Relaxed structures: ScZr2Rh4Zn

Biaxial strain was applied to ScZr2Rh4Zn in the (11-20) plane. Positive strain is tensile. Indices refer to the conventional cell of the ordered crystal (R-3m). On the cubic axes of the simpler crystal in which Sc and Zn aren't told apart, (11-20) is of the type {110}. The atoms and the rest of the lattice relaxed, so that the only stress is the imposed one.

ScZr2Rh4Zn (R-3m), relaxed in PBEsol (GPAW):
{"group": "R-3m", "cell": {"a": 4.486, "c": 22.035}, "sites": [["Rh", "6c", 0, 0, 0.123], ["Rh", "6c", 0, 0, 0.3741], ["Sc", "3a", 0, 0, 0], ["Zn", "3b", 0, 0, 0.5], ["Zr", "6c", 0, 0, 0.2449]]}

ScZr2Rh4Zn (R-3m), -3% biaxial strain in the (11-20) plane, relaxed in r2SCAN (VASP):
{"group": "C2/m", "cell": {"a": 7.583, "b": 4.666, "c": 7.606, "beta": 109.41}, "sites": [["Rh", "4i", 0.1242, 0, 0.3683], ["Rh", "4i", 0.1256, 0.5, 0.8771], ["Sc", "2a", 0, 0, 0], ["Zn", "2d", 0, 0.5, 0.5], ["Zr", "4i", 0.2475, 0, 0.7347]]}

ScZr2Rh4Zn (R-3m), -3% biaxial strain in the (11-20) plane, relaxed in PBEsol (GPAW):
{"group": "C2/m", "cell": {"a": 7.537, "b": 4.638, "c": 7.555, "beta": 109.42}, "sites": [["Rh", "4i", 0.1244, 0, 0.3678], ["Rh", "4i", 0.1259, 0.5, 0.8775], ["Sc", "2a", 0, 0, 0], ["Zn", "2d", 0, 0.5, 0.5], ["Zr", "4i", 0.2477, 0, 0.7352]]}

ScZr2Rh4Zn (R-3m), -1.5% biaxial strain in the (11-20) plane, relaxed in r2SCAN (VASP):
{"group": "C2/m", "cell": {"a": 7.7, "b": 4.59, "c": 7.723, "beta": 109.41}, "sites": [["Rh", "4i", 0.124, 0, 0.3687], ["Rh", "4i", 0.1255, 0.5, 0.8772], ["Sc", "2a", 0, 0, 0], ["Zn", "2d", 0, 0.5, 0.5], ["Zr", "4i", 0.246, 0, 0.7344]]}

ScZr2Rh4Zn (R-3m), -1.5% biaxial strain in the (11-20) plane, relaxed in PBEsol (GPAW):
{"group": "C2/m", "cell": {"a": 7.653, "b": 4.563, "c": 7.671, "beta": 109.42}, "sites": [["Rh", "4i", 0.124, 0, 0.3684], ["Rh", "4i", 0.1257, 0.5, 0.8776], ["Sc", "2a", 0, 0, 0], ["Zn", "2d", 0, 0.5, 0.5], ["Zr", "4i", 0.2462, 0, 0.735]]}

ScZr2Rh4Zn (R-3m), +1.5% biaxial strain in the (11-20) plane, relaxed in r2SCAN (VASP):
{"group": "C2/m", "cell": {"a": 7.935, "b": 4.43, "c": 7.958, "beta": 109.41}, "sites": [["Rh", "4i", 0.1216, 0, 0.3698], ["Rh", "4i", 0.126, 0.5, 0.8771], ["Sc", "2a", 0, 0, 0], ["Zn", "2d", 0, 0.5, 0.5], ["Zr", "4i", 0.2435, 0, 0.7337]]}

ScZr2Rh4Zn (R-3m), +1.5% biaxial strain in the (11-20) plane, relaxed in PBEsol (GPAW):
{"group": "C2/m", "cell": {"a": 7.887, "b": 4.403, "c": 7.905, "beta": 109.42}, "sites": [["Rh", "4i", 0.1213, 0, 0.3696], ["Rh", "4i", 0.1262, 0.5, 0.8776], ["Sc", "2a", 0, 0, 0], ["Zn", "2d", 0, 0.5, 0.5], ["Zr", "4i", 0.2438, 0, 0.7342]]}

ScZr2Rh4Zn (R-3m), +3% biaxial strain in the (11-20) plane, relaxed in r2SCAN (VASP):
{"group": "C2/m", "cell": {"a": 8.052, "b": 4.348, "c": 8.076, "beta": 109.41}, "sites": [["Rh", "4i", 0.1202, 0, 0.3704], ["Rh", "4i", 0.1263, 0.5, 0.877], ["Sc", "2a", 0, 0, 0], ["Zn", "2d", 0, 0.5, 0.5], ["Zr", "4i", 0.2424, 0, 0.7332]]}

ScZr2Rh4Zn (R-3m), +3% biaxial strain in the (11-20) plane, relaxed in PBEsol (GPAW):
{"group": "C2/m", "cell": {"a": 8.003, "b": 4.323, "c": 8.022, "beta": 109.42}, "sites": [["Rh", "4i", 0.1198, 0, 0.3702], ["Rh", "4i", 0.1263, 0.5, 0.8775], ["Sc", "2a", 0, 0, 0], ["Zn", "2d", 0, 0.5, 0.5], ["Zr", "4i", 0.2426, 0, 0.7338]]}

ScZr2Rh4Zn (R-3m), +3% biaxial strain in the (11-20) plane, other dimensions held, relaxed in r2SCAN (VASP):
{"group": "C2/m", "cell": {"a": 8.052, "b": 4.514, "c": 8.076, "beta": 109.41}, "sites": [["Rh", "4i", 0.1215, 0, 0.3692], ["Rh", "4i", 0.1262, 0.5, 0.8772], ["Sc", "2a", 0, 0, 0], ["Zn", "2d", 0, 0.5, 0.5], ["Zr", "4i", 0.2435, 0, 0.7333]]}

ScZr2Rh4Zn (R-3m), +3% biaxial strain in the (11-20) plane, other dimensions held, relaxed in PBEsol (GPAW):
{"group": "C2/m", "cell": {"a": 8.003, "b": 4.486, "c": 8.022, "beta": 109.42}, "sites": [["Rh", "4i", 0.1213, 0, 0.369], ["Rh", "4i", 0.1263, 0.5, 0.8777], ["Sc", "2a", 0, 0, 0], ["Zn", "2d", 0, 0.5, 0.5], ["Zr", "4i", 0.2437, 0, 0.7339]]}
